Computed properties of In2AgSn2 (P-3m1)

This crystal was built from Pd2AgSn2 (P-3m1) by replacing Pd by In.

How was it computed?
r2SCAN: meta-GGA DFT (our DFT code), gave the structure
PBEsol: plane-wave DFT (our DFT code), relaxed for itself

Computing times, on virtual CPUs of a shared Intel Xeon server
Method | k-points | One run
r2SCAN (our DFT code) | 10×10×7 | 92 s on 1 CPU
PBEsol (our DFT code) | 10×10×7 | 53 s on 1 CPU
r2SCAN+D3(BJ) (our DFT code) | 10×10×7 | 67 s on 1 CPU
HSE06 (our DFT code) | 8×8×6 | 65 s on 6 CPUs
One run is the wall time to compute the 5-atom cell from scratch, at fixed geometry with those k-points, plus any analysis of its bands, orbitals and charges, which differs between methods.

The cell's proportions changed by 40% as it relaxed. A machine-learned potential finds that this structure, once disturbed, distorts and gains at least 22 meV per atom. The plasma energy is the unscreened one, from the bands' slopes on the Fermi surface, which was sampled on a fine grid of its own, and not on the k-mesh. It is not the plasmon's energy, which is shifted by transitions between bands. Among metals that have been measured, Drude fits to optical data mostly come within 10% of such values for simple and noble metals. They are up to about 40% lower for transition metals and their compounds, and lower still for strongly correlated ones. The mean over directions is a root mean square. The product ρλ of resistivity and mean free path follows from the Fermi surface alone, which was sampled on a fine grid of its own, and not on the k-mesh. It assumes one mean free path λ for all electrons, and gives neither ρ nor λ by itself. The smaller it is, the less resistivity a thin film's or wire's surfaces add. As a guide to real films it is rough: among metals that have been measured, fits to resistivity against thickness match it for some, and are larger for most, at times tenfold. The mean over directions is a harmonic one.

Where are the atoms?
Trigonal, P-3m1 (No. 164), with a = 4.456 Å, c = 7.742 Å
In 2d (1/3, 2/3, 0.162)
Ag 1a (0, 0, 0)
Sn 2d (2/3, 1/3, 0.398)

What does the calculation predict?
Formation energy (eV/atom): r2SCAN gives 0.101, PBEsol gives 0.062
Volume per atom (Å³): r2SCAN gives 26.62, PBEsol gives 25.71
Drude plasma energy (mean over directions), in eV: r2SCAN gives 6.62, PBEsol gives 6.68
Resistivity times mean free path, ρλ (mean over directions), in 10⁻¹⁶ Ω m²: r2SCAN gives 13.5, PBEsol gives 12.6

It has no band gap in r2SCAN. It has none in HSE06 either. Local-orbital optB88-vdW in the program CP2K disagrees on the volume per atom, giving 28.95 Å³.

What is known of its stability?
At 0 K, PBEsol finds no imaginary vibration at the zone centre, though the machine-learned potential PET-OMAD-S finds a vibration that is very soft or unstable. In r2SCAN it is unstable against its elements.